Relaxed structures: AgCuIn2S4

One point defect at a time was put into AgCuIn2S4: Ag-on-Cu antisite; Ag vacancy; In vacancy (site 1 of 2). The perfect cell has 32 atoms. Its lattice was held, and the atoms relaxed.

A neutral Ag-on-Cu antisite in AgCuIn2S4 (I-4), 32-atom cell, relaxed in PBE (VASP):
{"group": "I-4", "cell": {"a": 8.092, "c": 22.927}, "sites": [["Ag", "2b", 0, 0, 0.5], ["Ag", "8g", 0.2397, 0.2484, 0.1273], ["Cu", "2a", 0, 0, 0], ["Cu", "2c", 0, 0.5, 0.25], ["Cu", "2d", 0, 0.5, 0.75], ["In", "4e", 0, 0, 0.2529], ["In", "4f", 0, 0.5, 0.5005], ["In", "8g", 0.245, 0.246, 0.8738], ["S", "8g", 0.0005, 0.748, 0.5649], ["S", "8g", 0.0026, 0.2606, 0.8064], ["S", "8g", 0.0043, 0.7639, 0.0579], ["S", "8g", 0.0055, 0.2665, 0.3093]]}

A neutral Ag vacancy in AgCuIn2S4 (I-4), 32-atom cell, relaxed in PBE (VASP):
{"group": "I-4", "cell": {"a": 8.092, "c": 22.927}, "sites": [["Ag", "2b", 0, 0, 0.5], ["Ag", "2c", 0, 0.5, 0.25], ["Ag", "2d", 0, 0.5, 0.75], ["Cu", "8g", 0.243, 0.7493, 0.1228], ["In", "4e", 0, 0, 0.2507], ["In", "4f", 0, 0.5, 0.0029], ["In", "8g", 0.2438, 0.2485, 0.1224], ["S", "8g", 0.0132, 0.2477, 0.3173], ["S", "8g", 0.0135, 0.7574, 0.0626], ["S", "8g", 0.0142, 0.745, 0.5663], ["S", "8g", 0.0144, 0.2462, 0.8165]]}

A neutral In vacancy (site 1 of 2) in AgCuIn2S4 (I-4), 32-atom cell, relaxed in PBE (VASP):
{"group": "I-4", "cell": {"a": 8.092, "c": 22.927}, "sites": [["Ag", "4e", 0, 0, 0.2405], ["Ag", "4f", 0, 0.5, 0.5004], ["Cu", "8g", 0.2415, 0.7539, 0.8735], ["In", "2a", 0, 0, 0], ["In", "2b", 0, 0, 0.5], ["In", "2c", 0, 0.5, 0.25], ["In", "8g", 0.2373, 0.2525, 0.8706], ["S", "8g", 0.0107, 0.75, 0.3157], ["S", "8g", 0.0111, 0.2483, 0.0667], ["S", "8g", 0.0151, 0.2467, 0.5671], ["S", "8g", 0.0206, 0.7365, 0.8139]]}
